Relaxed structures: TiS3

In TiS3, one Ti atom in 8 was replaced by Mo, W or Bi. All runs used one cell of 32 atoms, in which the atoms and the lattice relaxed.

Mo substituting for Ti in TiS3 (P21/m), 1 in 8, relaxed in r2SCAN+D3(BJ):
32
Lattice="-4.9633 6.7328 -0.0084 -4.9633 -6.7328 -0.0084 3.8138 0 8.7824" pbc="T T T"
S -5.307 -2.564 1.52
S -3.302 -2.564 1.494
S -5.315 0.811 1.548
S -3.292 0.814 1.521
S -8.266 0.881 1.485
S -0.344 0.881 1.529
S -5.315 4.238 1.548
S -3.292 4.235 1.521
Ti -4.295 2.525 3.02
Mo -4.296 -4.208 3.082
Ti -4.295 -0.919 3.059
Ti 0.669 -0.764 3.067
S -1.867 -4.208 3.934
S -6.782 -0.843 3.941
S -1.818 -0.84 3.95
S -1.768 2.525 3.938
S -4.296 0.857 4.796
S -4.296 4.193 4.796
S -4.298 -2.51 4.864
S 0.666 0.827 4.873
Ti -1.819 -2.523 5.733
Ti -6.782 0.84 5.725
Ti -1.822 0.839 5.737
Ti -1.822 4.211 5.737
S -2.818 -4.208 7.243
S -0.782 -4.208 7.195
S -5.75 -0.84 7.202
S -0.786 -0.843 7.211
S -2.837 2.525 7.235
S -0.801 2.525 7.22
S -2.821 -0.844 7.258
S 2.143 -0.839 7.267

Mo substituting for Ti in TiS3 (P21/m), 1 in 8, relaxed in rVV10:
32
Lattice="-5.0323 6.8217 -0.0253 -5.0323 -6.8217 -0.0253 3.8965 0 8.8935" pbc="T T T"
S -5.36 -2.593 1.512
S -3.323 -2.594 1.488
S -5.368 0.824 1.541
S -3.313 0.827 1.515
S -8.355 0.888 1.462
S -0.328 0.888 1.537
S -5.368 4.293 1.541
S -3.313 4.289 1.515
Ti -4.335 2.558 3.034
Mo -4.337 -4.264 3.099
Ti -4.335 -0.927 3.072
Ti 0.697 -0.778 3.097
S -1.875 -4.264 3.975
S -6.86 -0.854 3.964
S -1.828 -0.852 3.989
S -1.779 2.558 3.979
S -4.342 0.868 4.833
S -4.342 4.248 4.833
S -4.344 -2.542 4.902
S 0.688 0.837 4.927
Ti -1.833 -2.556 5.799
Ti -1.837 0.849 5.802
Ti -6.865 0.851 5.773
Ti -1.837 4.267 5.802
S -2.851 -4.264 7.326
S -0.781 -4.264 7.277
S -5.822 -0.852 7.27
S -2.857 -0.855 7.34
S -0.79 -0.854 7.296
S -2.871 2.558 7.318
S -0.801 2.558 7.301
S 2.175 -0.85 7.365

Mo substituting for Ti in TiS3 (P21/m), 1 in 8, relaxed in r2SCAN+D3(BJ)-ATM:
32
Lattice="-4.9761 6.7422 -0.0069 -4.9761 -6.7422 -0.0069 3.8208 0 8.8389" pbc="T T T"
S -5.319 -2.568 1.547
S -3.314 -2.569 1.525
S -8.29 0.883 1.518
S -5.327 0.812 1.574
S -3.303 0.815 1.552
S -0.343 0.883 1.554
S -5.327 4.244 1.574
S -3.303 4.242 1.552
Ti -4.307 2.528 3.049
Mo -4.309 -4.214 3.112
Ti -4.308 -0.921 3.088
Ti 0.668 -0.765 3.095
S -1.875 -4.214 3.964
S -6.8 -0.844 3.973
S -1.824 -0.842 3.98
S -1.772 2.528 3.968
S -4.309 0.858 4.825
S -4.309 4.198 4.825
S -4.31 -2.514 4.894
S 0.666 0.828 4.901
Ti -1.825 -2.527 5.763
Ti -6.801 0.841 5.756
Ti -1.827 0.84 5.766
Ti -1.827 4.217 5.766
S -0.789 -4.214 7.228
S -5.77 -0.841 7.238
S -0.794 -0.844 7.245
S -2.825 -4.214 7.272
S -2.828 -0.845 7.286
S 2.148 -0.841 7.293
S -2.844 2.528 7.263
S -0.808 2.528 7.254

Mo substituting for Ti in TiS3 (P21/m), 1 in 8, relaxed in HSE06+D3(BJ):
32
Lattice="-4.8542 6.6405 -0.0106 -4.8542 -6.6405 -0.0106 3.734 0 8.5838" pbc="T T T"
S -5.212 -2.528 1.446
S -3.217 -2.528 1.406
S -3.206 0.802 1.449
S -8.071 0.868 1.395
S -3.206 4.178 1.449
S -5.221 0.798 1.49
S -0.358 0.868 1.457
S -5.221 4.182 1.49
Ti -4.198 2.49 2.929
Mo -4.199 -4.15 2.981
Ti -4.198 -0.916 2.964
Ti 0.656 -0.744 2.975
S -1.816 -4.15 3.836
S -6.631 -0.832 3.841
S -1.735 2.49 3.841
S -1.777 -0.828 3.851
S -4.2 0.842 4.693
S -4.2 4.138 4.693
S -4.201 -2.469 4.762
S 0.653 0.809 4.772
Ti -1.776 -2.488 5.622
Ti -6.63 0.828 5.612
Ti -1.782 0.828 5.627
Ti -1.782 4.152 5.627
S -2.765 -4.15 7.119
S -0.74 -4.15 7.056
S -5.595 -0.829 7.059
S -2.766 -0.832 7.139
S -0.741 -0.831 7.07
S -2.784 2.49 7.116
S -0.759 2.49 7.084
S 2.089 -0.828 7.15

W substituting for Ti in TiS3 (P21/m), 1 in 8, relaxed in r2SCAN+D3(BJ):
32
Lattice="-4.9637 6.7259 -0.009 -4.9637 -6.7259 -0.009 3.8152 0 8.7844" pbc="T T T"
S -5.31 -2.569 1.525
S -3.297 -2.57 1.501
S -5.314 0.809 1.543
S -3.291 0.812 1.517
S -8.26 0.889 1.492
S -0.347 0.888 1.534
S -5.314 4.235 1.543
S -3.291 4.233 1.517
Ti -4.293 2.522 3.014
W -4.296 -4.204 3.092
Ti -4.294 -0.916 3.057
Ti 0.67 -0.766 3.066
S -1.873 -4.204 3.931
S -6.781 -0.842 3.94
S -1.817 -0.839 3.949
S -1.761 2.522 3.935
S -4.296 0.856 4.795
S -4.296 4.189 4.795
S -4.298 -2.514 4.864
S 0.666 0.833 4.873
Ti -1.814 -2.52 5.735
Ti -6.778 0.838 5.726
Ti -1.825 0.837 5.739
Ti -1.825 4.208 5.739
S -2.818 -4.204 7.242
S -0.78 -4.204 7.198
S -5.751 -0.841 7.206
S -0.787 -0.841 7.215
S -2.839 2.522 7.236
S -0.802 2.522 7.221
S -2.823 -0.845 7.257
S 2.141 -0.836 7.266

W substituting for Ti in TiS3 (P21/m), 1 in 8, relaxed in rVV10:
32
Lattice="-5.0329 6.8164 -0.0256 -5.0329 -6.8164 -0.0256 3.8976 0 8.8932" pbc="T T T"
S -5.365 -2.599 1.519
S -3.317 -2.6 1.497
S -5.368 0.823 1.534
S -3.312 0.826 1.509
S -8.35 0.896 1.472
S -0.332 0.894 1.545
S -5.368 4.29 1.534
S -3.312 4.287 1.509
Ti -4.334 2.556 3.026
W -4.338 -4.26 3.111
Ti -4.335 -0.918 3.068
Ti 0.698 -0.787 3.094
S -1.881 -4.26 3.971
S -6.86 -0.853 3.962
S -1.827 -0.851 3.987
S -1.772 2.556 3.976
S -4.342 0.868 4.832
S -4.342 4.244 4.832
S -4.344 -2.547 4.899
S 0.689 0.843 4.925
Ti -1.829 -2.553 5.799
Ti -6.862 0.849 5.774
Ti -1.841 0.847 5.802
Ti -1.841 4.265 5.802
S -2.854 -4.26 7.321
S -0.782 -4.26 7.282
S -5.821 -0.852 7.272
S -2.857 -0.857 7.339
S -0.788 -0.852 7.297
S -2.875 2.556 7.315
S -0.804 2.556 7.302
S 2.176 -0.847 7.364

W substituting for Ti in TiS3 (P21/m), 1 in 8, relaxed in r2SCAN+D3(BJ)-ATM:
32
Lattice="-4.9757 6.7354 -0.0069 -4.9757 -6.7354 -0.0069 3.8206 0 8.8372" pbc="T T T"
S -3.308 -2.575 1.532
S -3.302 0.812 1.547
S -8.284 0.891 1.525
S -3.302 4.239 1.547
S -5.322 -2.574 1.552
S -5.326 0.81 1.568
S -0.347 0.89 1.559
S -5.326 4.241 1.568
Ti -4.307 2.526 3.042
W -4.309 -4.21 3.122
Ti -4.307 -0.917 3.085
Ti 0.668 -0.767 3.092
S -1.881 -4.21 3.959
S -6.799 -0.843 3.971
S -1.824 -0.841 3.978
S -1.765 2.526 3.964
S -4.308 0.857 4.823
S -4.308 4.194 4.823
S -4.31 -2.518 4.892
S 0.666 0.834 4.899
Ti -1.82 -2.523 5.763
Ti -6.796 0.839 5.756
Ti -1.83 0.838 5.767
Ti -1.83 4.214 5.767
S -0.787 -4.21 7.229
S -5.77 -0.842 7.24
S -0.794 -0.842 7.247
S -2.824 -4.21 7.27
S -2.83 -0.846 7.284
S 2.146 -0.838 7.29
S -2.846 2.526 7.262
S -0.809 2.526 7.252

W substituting for Ti in TiS3 (P21/m), 1 in 8, relaxed in HSE06+D3(BJ):
32
Lattice="-4.8554 6.6307 -0.0102 -4.8554 -6.6307 -0.0102 3.7345 0 8.5878" pbc="T T T"
S -5.217 -2.527 1.443
S -3.213 -2.528 1.406
S -3.207 0.799 1.45
S -8.068 0.87 1.396
S -3.207 4.174 1.45
S -5.221 0.794 1.49
S -0.361 0.87 1.453
S -5.221 4.179 1.49
Ti -4.2 2.487 2.928
W -4.201 -4.144 2.989
Ti -4.2 -0.922 2.966
Ti 0.656 -0.735 2.976
S -1.819 -4.144 3.836
S -6.633 -0.831 3.843
S -1.734 2.487 3.841
S -1.777 -0.827 3.853
S -4.201 0.839 4.695
S -4.201 4.134 4.695
S -4.203 -2.472 4.769
S 0.653 0.815 4.779
Ti -1.772 -2.483 5.626
Ti -6.628 0.826 5.616
Ti -1.787 0.826 5.632
Ti -1.787 4.147 5.632
S -2.764 -4.144 7.121
S -0.738 -4.144 7.059
S -5.599 -0.829 7.067
S -2.768 -0.833 7.141
S -0.743 -0.829 7.077
S -2.788 2.487 7.119
S -0.762 2.487 7.089
S 2.087 -0.825 7.151

Bi substituting for Ti in TiS3 (P21/m), 1 in 8, spin-polarized, relaxed in r2SCAN+D3(BJ):
32
Lattice="-5.0151 6.9723 -0.0195 -5.0151 -6.9723 -0.0195 3.8722 0 8.9081" pbc="T T T"
S -8.334 0.387 1.335
S -5.352 -2.148 1.397
S -3.318 -2.13 1.354
S -0.337 0.405 1.417
S -5.344 1.009 1.644
S -3.326 1.014 1.629
S -5.344 4.221 1.644
S -3.326 4.215 1.629
Bi -4.31 -4.358 3.013
Ti -4.326 -0.78 3.12
Ti -4.326 6.009 3.12
Ti -4.329 2.615 3.239
S -6.839 -0.869 4.009
S -1.824 -0.874 4.028
S -1.708 -4.358 4.106
S -1.932 2.615 4.084
S -4.329 -2.496 4.886
S 0.686 0.753 4.906
S -4.333 0.868 4.937
S -4.333 4.361 4.937
Ti -1.811 -2.6 5.809
Ti -6.826 0.857 5.789
Ti -1.848 0.865 5.796
Ti -1.848 4.364 5.796
S -5.827 -0.905 7.248
S -0.806 2.615 7.244
S -2.853 -4.358 7.262
S -0.823 -4.358 7.334
S -2.842 -0.88 7.281
S 2.173 -0.863 7.3
S -0.812 -0.838 7.267
S -2.835 2.615 7.324

Bi substituting for Ti in TiS3 (P21/m), 1 in 8, spin-polarized, relaxed in rVV10 (doubtful):
32
Lattice="-5.0806 7.0611 -0.051 -5.0806 -7.0611 -0.051 3.9782 0 9.0219" pbc="T T T"
S -3.312 -2.153 1.324
S -8.393 0.388 1.273
S -5.379 -2.171 1.36
S -0.299 0.405 1.411
S -5.372 1.024 1.621
S -3.322 1.03 1.616
S -5.372 4.272 1.621
S -3.322 4.266 1.616
Bi -4.329 -4.413 2.989
Ti -4.347 -0.793 3.12
Ti -4.347 6.089 3.12
Ti -4.35 2.648 3.247
S -6.899 -0.881 4.006
S -1.694 -4.413 4.143
S -1.819 -0.884 4.057
S -1.934 2.648 4.121
S -4.36 -2.522 4.908
S 0.721 0.757 4.959
S -4.365 0.877 4.961
S -4.365 4.419 4.961
Ti -6.893 0.868 5.813
Ti -1.812 -2.634 5.864
Ti -1.857 0.877 5.852
Ti -1.857 4.419 5.852
S -2.885 -4.413 7.323
S -5.887 -0.919 7.288
S -0.806 -0.846 7.339
S -0.807 2.648 7.324
S -0.825 -4.413 7.424
S -2.868 -0.895 7.352
S 2.213 -0.87 7.403
S -2.868 2.648 7.399

Bi substituting for Ti in TiS3 (P21/m), 1 in 8, spin-polarized, relaxed in r2SCAN+D3(BJ)-ATM:
32
Lattice="-5.0275 6.9812 -0.0211 -5.0275 -6.9812 -0.0211 3.8844 0 8.9665" pbc="T T T"
S -5.358 -2.148 1.415
S -3.325 -2.131 1.38
S -8.352 0.385 1.358
S -0.331 0.402 1.436
S -5.35 1.011 1.67
S -3.332 1.016 1.66
S -5.35 4.225 1.67
S -3.332 4.22 1.66
Bi -4.321 -4.363 3.041
Ti -4.335 -0.781 3.146
Ti -4.335 6.017 3.146
Ti -4.338 2.618 3.269
S -6.854 -0.87 4.036
S -1.712 -4.363 4.133
S -1.827 -0.875 4.057
S -1.936 2.618 4.115
S -4.339 -2.499 4.912
S 0.688 0.753 4.933
S -4.343 0.868 4.965
S -4.343 4.368 4.965
Ti -1.814 -2.603 5.836
Ti -6.842 0.858 5.815
Ti -1.852 0.865 5.825
Ti -1.852 4.371 5.825
S -2.859 -4.363 7.287
S -5.845 -0.904 7.28
S -2.848 -0.882 7.31
S 2.18 -0.864 7.331
S -0.818 -0.842 7.301
S -0.811 2.618 7.275
S -0.829 -4.363 7.363
S -2.841 2.618 7.351
